Co2NiAs (I-4)

The starting structure is that of Fe2NiP (I-4), with P replaced by As, and Fe replaced by Co.

Method
VASP relaxed the atoms and the lattice in PBE, with PBE PAW potentials (Co, Ni_pv, As), a 520 eV cutoff, Gaussian smearing of 0.1 eV and 6×6×6 k-points along the computed cell's own vectors. The spins are collinear and spin–orbit coupling is left out, so no moment has an orbital part. An atom's moment is the part within a sphere round it, so the atoms' moments needn't add up to the cell's. In a test, such moments on V to Ni lay typically 0.2 to 0.4 μB from measured ordered moments. In a test, a search of spin orders like the one below ended with antiparallel spins for three in four known antiferromagnets, and with parallel ones for seven in eight ferromagnets.

Computing times, on virtual CPUs of a shared server
Method | k-points | Work | Runs | Total CPU time
PBE (VASP) | 6×6×6 | 1 cell of 16 atoms, relaxed | 9 | 25 h
A total includes any relaxation, mostly from another method's geometry, and further runs for band edges, spin states, other properties or references, whose cells and meshes can differ.

The PBE formation energy is against the pure elements, each relaxed by the same method, and has no fitted corrections. In a test on known compounds, such values lay typically 0.05 eV per atom from measured enthalpies, and over 0.18 in one case of ten. It doesn't show whether the crystal is stable against other compounds.

Structure
The crystal is tetragonal (I-4). Its 16-atom cell in POSCAR format:
Co2NiAs
1.0
-4.6359 4.6359 2.2274
4.6359 -4.6359 2.2274
4.6359 4.6359 -2.2274
Co Ni As
8 4 4
Direct
0.8648 0.6932 0.0297
0.34 0.01 0.4013
0.3068 0.3365 0.1716
0.1649 0.1352 0.8284
0.6087 0.9387 0.5987
0.6635 0.8351 0.9703
0.99 0.3913 0.33
0.0613 0.66 0.67
0.9311 0.9818 0.3785
0.0182 0.3967 0.9493
0.4474 0.0689 0.0507
0.6033 0.5526 0.6215
0.1886 0.4289 0.6564
0.4677 0.8114 0.2403
0.7726 0.5323 0.3436
0.5711 0.2274 0.7597

Spin moments in μB, in the same order of atoms:
PBE: 1.52 −0.55 1.52 1.52 −0.55 1.52 −0.55 −0.55 0.12 0.12 0.12 0.12 0.00 0.00 0.00 0.00

Results
Net spin moment of the 16-atom cell: PBE gives 4.27 μB
Formation energy: PBE gives −0.065 eV/atom
Volume: PBE gives 11.97 Å³ per atom

In PBE the state given has antiparallel spins that don't cancel, and no gap or one of under 0.1 eV. Its spins started with sizes of 2.5 μB on Co and 1.5 μB on Ni. The crystal was first relaxed from a start with parallel spins, and two other patterns of signs were then tried at that geometry. The first state is the one given. The nearest other had antiparallel spins that cancel, and lay 94 meV per atom of Co above it. An order that wasn't tried may lie lower. The relaxation kept the symmetry of the atoms and their starting spins. Any distortions of under 0.02 Å were then averaged out.